Relaxed structures: YNbO4

A uniaxial stress strained YNbO4 along [001]. Positive strain is tensile. The atoms and the rest of the lattice relaxed, so that the only stress is the imposed one.

YNbO4 (I41/a), -1.5% uniaxial strain along [001], relaxed in r2SCAN:
{"group": "I4_1/a", "origin": 2, "cell": {"a": 5.212, "c": 10.818}, "sites": [["Nb", "4a", 0, 0.25, 0.125], ["O", "16f", 0.1787, 0.4986, 0.2158], ["Y", "4b", 0, 0.25, 0.625]]}

YNbO4 (I41/a), -1.5% uniaxial strain along [001], relaxed in PBEsol:
{"group": "I4_1/a", "origin": 2, "cell": {"a": 5.185, "c": 10.723}, "sites": [["Nb", "4a", 0, 0.25, 0.125], ["O", "16f", 0.1814, 0.4981, 0.217], ["Y", "4b", 0, 0.25, 0.625]]}

YNbO4 (I41/a), -1.5% uniaxial strain along [001], relaxed in r2SCAN+D3(BJ):
{"group": "I4_1/a", "origin": 2, "cell": {"a": 5.197, "c": 10.765}, "sites": [["Nb", "4a", 0, 0.25, 0.125], ["O", "16f", 0.1804, 0.498, 0.2164], ["Y", "4b", 0, 0.25, 0.625]]}

YNbO4 (I41/a), -0.75% uniaxial strain along [001], relaxed in r2SCAN:
{"group": "I4_1/a", "origin": 2, "cell": {"a": 5.205, "c": 10.9}, "sites": [["Nb", "4a", 0, 0.25, 0.125], ["O", "16f", 0.1781, 0.4993, 0.2152], ["Y", "4b", 0, 0.25, 0.625]]}

YNbO4 (I41/a), -0.75% uniaxial strain along [001], relaxed in PBEsol:
{"group": "I4_1/a", "origin": 2, "cell": {"a": 5.178, "c": 10.805}, "sites": [["Nb", "4a", 0, 0.25, 0.125], ["O", "16f", 0.1806, 0.4989, 0.2164], ["Y", "4b", 0, 0.25, 0.625]]}

YNbO4 (I41/a), -0.75% uniaxial strain along [001], relaxed in r2SCAN+D3(BJ):
{"group": "I4_1/a", "origin": 2, "cell": {"a": 5.19, "c": 10.847}, "sites": [["Nb", "4a", 0, 0.25, 0.125], ["O", "16f", 0.1797, 0.4987, 0.2158], ["Y", "4b", 0, 0.25, 0.625]]}

YNbO4 (I41/a), +0.75% uniaxial strain along [001], relaxed in r2SCAN:
{"group": "I4_1/a", "origin": 2, "cell": {"a": 5.191, "c": 11.065}, "sites": [["Nb", "4a", 0, 0.25, 0.125], ["O", "16f", 0.1769, 0.0006, 0.7859], ["Y", "4b", 0, 0.25, 0.625]]}

YNbO4 (I41/a), +0.75% uniaxial strain along [001], relaxed in PBEsol:
{"group": "I4_1/a", "origin": 2, "cell": {"a": 5.164, "c": 10.968}, "sites": [["Nb", "4a", 0, 0.25, 0.125], ["O", "16f", 0.1792, 0.0003, 0.7848], ["Y", "4b", 0, 0.25, 0.625]]}

YNbO4 (I41/a), +0.75% uniaxial strain along [001], relaxed in r2SCAN+D3(BJ):
{"group": "I4_1/a", "origin": 2, "cell": {"a": 5.176, "c": 11.011}, "sites": [["Nb", "4a", 0, 0.25, 0.125], ["O", "16f", 0.1783, 0.0001, 0.7853], ["Y", "4b", 0, 0.25, 0.625]]}

YNbO4 (I41/a), +1.5% uniaxial strain along [001], relaxed in r2SCAN:
{"group": "I4_1/a", "origin": 2, "cell": {"a": 5.184, "c": 11.147}, "sites": [["Nb", "4a", 0, 0.25, 0.125], ["O", "16f", 0.1764, 0.0013, 0.7865], ["Y", "4b", 0, 0.25, 0.625]]}

YNbO4 (I41/a), +1.5% uniaxial strain along [001], relaxed in PBEsol:
{"group": "I4_1/a", "origin": 2, "cell": {"a": 5.157, "c": 11.05}, "sites": [["Nb", "4a", 0, 0.25, 0.125], ["O", "16f", 0.1785, 0.001, 0.7854], ["Y", "4b", 0, 0.25, 0.625]]}

YNbO4 (I41/a), +1.5% uniaxial strain along [001], relaxed in r2SCAN+D3(BJ):
{"group": "I4_1/a", "origin": 2, "cell": {"a": 5.169, "c": 11.093}, "sites": [["Nb", "4a", 0, 0.25, 0.125], ["O", "16f", 0.1777, 0.0008, 0.7859], ["Y", "4b", 0, 0.25, 0.625]]}

YNbO4 (I41/a), +1.5% uniaxial strain along [001], other dimensions held, relaxed in r2SCAN:
{"group": "I4_1/a", "origin": 2, "cell": {"a": 5.198, "c": 11.147}, "sites": [["Nb", "4a", 0, 0.25, 0.125], ["O", "16f", 0.1756, 0.0013, 0.7867], ["Y", "4b", 0, 0.25, 0.625]]}

YNbO4 (I41/a), +1.5% uniaxial strain along [001], other dimensions held, relaxed in PBEsol:
{"group": "I4_1/a", "origin": 2, "cell": {"a": 5.171, "c": 11.05}, "sites": [["Nb", "4a", 0, 0.25, 0.125], ["O", "16f", 0.1778, 0.0011, 0.7855], ["Y", "4b", 0, 0.25, 0.625]]}

YNbO4 (I41/a), +1.5% uniaxial strain along [001], other dimensions held, relaxed in r2SCAN+D3(BJ):
{"group": "I4_1/a", "origin": 2, "cell": {"a": 5.183, "c": 11.093}, "sites": [["Nb", "4a", 0, 0.25, 0.125], ["O", "16f", 0.177, 0.0008, 0.7861], ["Y", "4b", 0, 0.25, 0.625]]}
